Crystal record: Mn3FeAl2B4 (Cm)

This crystal was modelled from Mn2AlB2 (Cmmm) by replacing 25% of the Mn by Fe in an ordered pattern.

Method
Structure relaxed by PBEsol in the program GPAW. Also run on that structure: MVS (VASP). Relaxed separately: the machine-learned potential SevenNet-l3i5.

Computing times, on virtual CPUs of a shared Intel Xeon server
Method | k-points | One run
PBEsol (GPAW) | 8×8×6 | 4.1 min on 8 CPUs
MVS (VASP) | 8×8×6 | not given
r2SCAN (VASP) | 8×8×6 | not given
SevenNet-l3i5 | n/a | under 1 s on 1 CPU
PBEsol+DMFT (w2dynamics) | 8×8×6 | not given
One run is the wall time to compute the 10-atom cell from scratch, at fixed geometry with those k-points, plus any analysis of its bands, orbitals and charges, which differs between methods. DMFT's k-points and times are for primitive cells, which can have fewer atoms, and one run covers its bands and all the iterations of its loop.

The formation energy's elemental references include antiferromagnetic fcc Mn. MVS is the meta-GGA “made very simple”, a forerunner of SCAN. The spins were started parallel, and another order may lie lower.

Structure
The crystal is monoclinic (Cm). Its primitive cell in extended XYZ format, in Å:
10
Lattice="-2.8798 0.0002 -2.8248 2.8798 -0.0002 -2.8248 -1.4395 -5.5156 0" pbc="T T T"
B -1.44 -2.272 -4.24
B -1.44 -2.272 -1.409
B 0.001 -3.253 -4.238
B 0.001 -3.253 -1.412
Al -2.879 -5.512 -1.413
Al -2.879 -5.512 -4.236
Fe -1.443 -3.898 -2.825
Mn 1.447 -3.888 -2.825
Mn 0.001 -1.634 -2.825
Mn -2.884 -1.601 -2.825

Stability
At 0 K, SevenNet-l3i5 finds no imaginary vibration in a supercell of 80 atoms. Its PBEsol energy of mixing from Mn2AlB2 and Fe2AlB2 in the Cmmm structure is +3 meV/atom.

Properties
Formation energy (eV/atom): PBEsol gives −0.486, SevenNet-l3i5 gives −0.494
Spin moment per atom (μB): PBEsol gives 0.27, MVS gives 0.72
Volume per atom (Å³): PBEsol gives 8.97, SevenNet-l3i5 gives 9.08
Bulk modulus (GPa): SevenNet-l3i5 gives 225

It has no band gap in PBEsol, and the states at the Fermi level are mainly Mn d and Fe d. Dynamical mean-field theory (PBEsol+DMFT in w2dynamics; U = 6.6 eV and J = 0.82 eV on Fe d; U = 6 eV and J = 0.76 eV on Mn d) describes the paramagnet at 600 K. Such results depend on U and J. The paramagnet is a metal whose quasiparticles are damped, so its mass enhancement is rough. It has a mass enhancement of 1.9 and unscreened d moments of up to 0.8 μB.

Experiment
A sample of this composition has been made, with a cell that fits Cmmm (Potashnikov et al., 2020).